Relaxed structures: V7Pd

In V7Pd, every Pd atom was replaced by Li, Cu or Ag. Each began in the structure of V7Pd, and the atoms and the lattice relaxed within its symmetry.

V7Pd (I4/mmm), relaxed in r2SCAN (VASP):
{"group": "I4/mmm", "cell": {"a": 4.229, "c": 11.984}, "sites": [["Pd", "2b", 0, 0, 0.5], ["V", "2a", 0, 0, 0], ["V", "4e", 0, 0, 0.245], ["V", "8g", 0, 0.5, 0.1296]]}

V7Pd (I4/mmm), relaxed in PBEsol (VASP):
{"group": "I4/mmm", "cell": {"a": 4.193, "c": 11.904}, "sites": [["Pd", "2b", 0, 0, 0.5], ["V", "2a", 0, 0, 0], ["V", "4e", 0, 0, 0.2453], ["V", "8g", 0, 0.5, 0.1298]]}

V7Li (I4/mmm), relaxed in PBEsol (VASP):
{"group": "I4/mmm", "cell": {"a": 4.18, "c": 11.844}, "sites": [["Li", "2b", 0, 0, 0.5], ["V", "2a", 0, 0, 0], ["V", "4e", 0, 0, 0.2436], ["V", "8g", 0, 0.5, 0.1277]]}

V7Cu (I4/mmm), relaxed in PBEsol (VASP):
{"group": "I4/mmm", "cell": {"a": 4.149, "c": 11.884}, "sites": [["Cu", "2b", 0, 0, 0.5], ["V", "2a", 0, 0, 0], ["V", "4e", 0, 0, 0.2449], ["V", "8g", 0, 0.5, 0.1274]]}

V7Ag (I4/mmm), relaxed in PBEsol (VASP):
{"group": "I4/mmm", "cell": {"a": 4.206, "c": 12.116}, "sites": [["Ag", "2b", 0, 0, 0.5], ["V", "2a", 0, 0, 0], ["V", "4e", 0, 0, 0.2443], ["V", "8g", 0, 0.5, 0.133]]}
